Crystal record: Sn3PbF8 (Pm-3m)

Sn3PbF8 was derived from PbF2 (Fm-3m) by replacing 75% of the Pb by Sn in an ordered pattern.

How was it computed?
We optimised the atoms and lattice with plane-wave PBEsol in VASP, keeping the symmetry. For comparison we relaxed it with the machine-learned potential PET-MAD-S 1.6.

Computing times, on virtual CPUs of a shared server
Method | k-points | One run
PBEsol (VASP) | 4×4×4 | 2.4 min on 1 CPU
PET-MAD-S 1.6 | n/a | under 1 s on 1 CPU
One run is the wall time to compute the 12-atom cell from scratch, at fixed geometry with those k-points, plus any analysis of its bands, orbitals and charges, which differs between methods.

A machine-learned potential finds that this structure, once disturbed, distorts and gains at least 28 meV per atom. Spin-orbit coupling is left out of the properties listed below, though the crystal holds Pb.

Where are the atoms?
The crystal is cubic (Pm-3m). Its primitive cell in POSCAR format:
Sn3PbF8
1.0
0 0 5.82
5.82 0 0
0 5.82 0
F Sn Pb
8 3 1
Direct
0.7524 0.7476 0.7524
0.7524 0.2524 0.2476
0.2476 0.7476 0.2476
0.2476 0.2524 0.7524
0.2476 0.2524 0.2476
0.2476 0.7476 0.7524
0.7524 0.2524 0.7524
0.7524 0.7476 0.2476
0 0 0
0 0.5 0.5
0.5 0.5 0
0.5 0 0.5

Sn has 8 F at 2.51 Å; Pb has 8 F at 2.54 Å.

What does the calculation predict?
Property | PBEsol | PET-MAD-S 1.6
Band gap (eV) | 3.16 | n/a
Formation energy (eV/atom) | −2.240 | −2.378
Volume per atom (Å³) | 16.43 | 16.60
Bulk modulus (GPa) | 79 | 79
Harmonic-mean electron mass (m_e) | 0.667 | n/a
Harmonic-mean hole mass (m_e) | 2.84 | n/a
Long-wavelength refractive index | 1.94 | n/a

In PBEsol the gap is indirect; the valence edge is mainly F p and Sn s; the conduction edge is mainly Sn p.

What is known of its stability?
At 0 K, PBEsol finds it unstable, with imaginary vibration at the zone centre (down to 88i cm⁻¹).